Relaxed structures: BaTaSe3

Films of BaTaSe3 with (10-10) faces were cut to different thicknesses. Each has the bulk's composition, and bare surfaces. The in-plane lattice was held at the bulk's, and all atoms relaxed.

BaTaSe3 (P63/mmc), relaxed in r2SCAN (VASP):
{"group": "P6_3/mmc", "cell": {"a": 7.241, "c": 5.88}, "sites": [["Ba", "2c", "1/3", "2/3", 0.25], ["Se", "6h", 0.1722, 0.3445, 0.75], ["Ta", "2a", 0, 0, 0]]}

BaTaSe3 (P63/mmc), relaxed in PBEsol (GPAW):
{"group": "P6_3/mmc", "cell": {"a": 7.096, "c": 5.816}, "sites": [["Ba", "2c", "1/3", "2/3", 0.25], ["Se", "6h", 0.1755, 0.351, 0.75], ["Ta", "2a", 0, 0, 0]]}

The (10-10) surface of BaTaSe3 (P63/mmc), 6.1 Å film, relaxed in r2SCAN (VASP):
10
Lattice="5.8798 0 0 0 7.2405 0 0 0 17.3154" pbc="T T F"
Se 1.47 3.62 6.526
Ba 1.47 0 7.054
Se 4.41 1.747 7.511
Se 4.41 5.493 7.511
Ta 0 3.62 8.658
Ta 2.94 3.62 8.658
Se 1.47 1.747 9.804
Se 1.47 5.493 9.804
Ba 4.41 0 10.261
Se 4.41 3.62 10.789

The (10-10) surface of BaTaSe3 (P63/mmc), 6.1 Å film, relaxed in PBEsol (GPAW):
10
Lattice="5.8158 0 0 0 7.0959 0 0 0 17.3154" pbc="T T F"
Se 1.454 3.548 6.528
Ba 1.454 0 7.072
Se 4.362 1.692 7.496
Se 4.362 5.403 7.496
Ta 0 3.548 8.658
Ta 2.908 3.548 8.658
Se 1.454 1.692 9.819
Se 1.454 5.403 9.819
Ba 4.362 0 10.244
Se 4.362 3.548 10.788

The (10-10) surface of BaTaSe3 (P63/mmc), 12.3 Å film, relaxed in r2SCAN (VASP):
20
Lattice="5.8798 0 0 0 7.2405 0 0 0 23.4545" pbc="T T F"
Se 1.47 3.62 6.409
Ba 1.47 0 7.072
Se 4.41 1.702 7.48
Se 4.41 5.539 7.48
Ta 3.004 3.62 8.496
Ta 5.816 3.62 8.496
Se 1.47 1.807 9.713
Se 1.47 5.434 9.713
Se 4.41 3.62 10.7
Ba 4.41 0 10.783
Ba 1.47 3.62 12.671
Se 1.47 0 12.755
Se 4.41 1.813 13.742
Se 4.41 5.427 13.742
Ta 0.064 0 14.958
Ta 2.876 0 14.958
Se 1.47 1.918 15.974
Se 1.47 5.322 15.974
Ba 4.41 3.62 16.382
Se 4.41 0 17.046

The (10-10) surface of BaTaSe3 (P63/mmc), 12.3 Å film, relaxed in PBEsol (GPAW):
20
Lattice="5.8158 0 0 0 7.0959 0 0 0 23.4545" pbc="T T F"
Se 1.454 3.548 6.471
Ba 1.454 0 7.122
Se 4.362 1.646 7.54
Se 4.362 5.45 7.54
Ta 2.937 3.548 8.576
Ta 5.786 3.548 8.576
Se 1.454 1.736 9.784
Se 1.454 5.36 9.784
Ba 4.362 0 10.731
Se 4.362 3.548 10.76
Se 1.454 0 12.695
Ba 1.454 3.548 12.723
Se 4.362 1.812 13.67
Se 4.362 5.284 13.67
Ta 0.029 0 14.878
Ta 2.879 0 14.878
Se 1.454 1.902 15.914
Se 1.454 5.194 15.914
Ba 4.362 3.548 16.333
Se 4.362 0 16.984

The (10-10) surface of BaTaSe3 (P63/mmc), 18.4 Å film, relaxed in r2SCAN (VASP):
30
Lattice="5.8798 0 0 0 7.2405 0 0 0 29.5935" pbc="T T F"
Se 1.47 3.62 6.355
Ba 1.47 0 7.011
Se 4.41 1.703 7.424
Se 4.41 5.538 7.424
Ta 3.002 3.62 8.445
Ta 5.818 3.62 8.445
Se 1.47 1.808 9.655
Se 1.47 5.432 9.655
Se 4.41 3.62 10.649
Ba 4.41 0 10.691
Se 1.47 0 12.644
Ba 1.47 3.62 12.672
Se 4.41 1.874 13.718
Se 4.41 5.366 13.718
Ta 0 0 14.797
Ta 2.94 0 14.797
Se 1.47 1.874 15.876
Se 1.47 5.366 15.876
Se 4.41 0 16.95
Ba 4.41 3.62 16.921
Ba 1.47 0 18.902
Se 1.47 3.62 18.944
Se 4.41 1.808 19.939
Se 4.41 5.432 19.939
Ta 0.062 3.62 21.148
Ta 2.878 3.62 21.148
Se 1.47 1.703 22.17
Se 1.47 5.538 22.17
Ba 4.41 0 22.582
Se 4.41 3.62 23.239

The (10-10) surface of BaTaSe3 (P63/mmc), 18.4 Å film, relaxed in PBEsol (GPAW):
30
Lattice="5.8158 0 0 0 7.0959 0 0 0 29.5935" pbc="T T F"
Se 1.454 3.548 6.466
Ba 1.454 0 7.108
Se 4.362 1.65 7.528
Se 4.362 5.445 7.528
Ta 2.937 3.548 8.576
Ta 5.786 3.548 8.576
Se 1.454 1.736 9.774
Se 1.454 5.36 9.774
Ba 4.362 0 10.721
Se 4.362 3.548 10.76
Se 1.454 0 12.643
Ba 1.454 3.548 12.75
Se 4.362 1.868 13.709
Se 4.362 5.228 13.709
Ta 0 0 14.797
Ta 2.908 0 14.797
Se 1.454 1.868 15.884
Se 1.454 5.228 15.884
Ba 4.362 3.548 16.844
Se 4.362 0 16.95
Se 1.454 3.548 18.833
Ba 1.454 0 18.872
Se 4.362 1.736 19.82
Se 4.362 5.36 19.82
Ta 0.03 3.548 21.018
Ta 2.878 3.548 21.018
Se 1.454 1.65 22.066
Se 1.454 5.445 22.066
Ba 4.362 0 22.486
Se 4.362 3.548 23.128
